Crystal record: Ca3NbAu4 (P4/mmm)

Ca3NbAu4 was derived from Mg3HfAu4 (P4/mmm) by replacing Hf by Nb, then replacing Mg by Ca.

How was it computed?
PBEsol: plane-wave DFT (our DFT code), gave the structure
HSE06: hybrid DFT (our DFT code), relaxed for itself
PET-MAD-S 1.6: machine-learned potential, relaxed for itself
r2SCAN: meta-GGA DFT (our DFT code), relaxed for itself

Computing times, on virtual CPUs of a shared AMD EPYC server
Method | k-points | One run
PBEsol (our DFT code) | 10×10×2 | 37 s on 1 CPU
r2SCAN (our DFT code) | 10×10×2 | 33 s on 1 CPU
mTASK (VASP) | 10×10×2 | not given
HISS (our DFT code) | 8×8×2 | 81 s on 4 CPUs
HSE06 (our DFT code) | 8×8×2 | 75 s on 4 CPUs
PET-MAD-S 1.6 | n/a | under 1 s on 1 CPU
One run is the wall time to compute the 8-atom cell from scratch, at fixed geometry with those k-points, plus any analysis of its bands, orbitals and charges, which differs between methods.

A machine-learned potential finds that this structure, once disturbed, distorts and gains at least 38 meV per atom. HSE06 tends to make a metal's bands too wide and its moments too large, so a GGA is often nearer to measurement. The density of states is a broadened average over interpolated bands, and can be 20% or more from the value at the Fermi level itself.

Where are the atoms?
Tetragonal, P4/mmm (No. 123), with a = 3.408 Å, c = 14.578 Å
Ca 1a (0, 0, 0), 2g (0, 0, 0.2591)
Nb 1b (0, 0, 1/2)
Au 2h (1/2, 1/2, 0.1279), 2h (1/2, 1/2, 0.3965)

What does the calculation predict?
Property | PBEsol | HSE06 | PET-MAD-S 1.6 | r2SCAN
Formation energy (eV/atom) | −0.479 | −0.417 | −0.523 | −0.519
Volume per atom (Å³) | 21.16 | 22.09 | 21.77 | 21.75
Bulk modulus (GPa) | 75 | n/a | 69 | 73
Density of states at E_F (states/eV per atom) | 0.82 | 0.66 | n/a | 0.79
Shear modulus (GPa) | 20 | n/a | 21 | 19
Highest phonon at Γ (cm⁻¹) | 203 | n/a | 201 | 199

It has no band gap in PBEsol. It has none in HISS or HSE06 either.

What is known of its stability?
At 0 K, PBEsol finds no imaginary vibration at the zone centre, though the hybrid HISS in our DFT code finds a vibration that is very soft or unstable.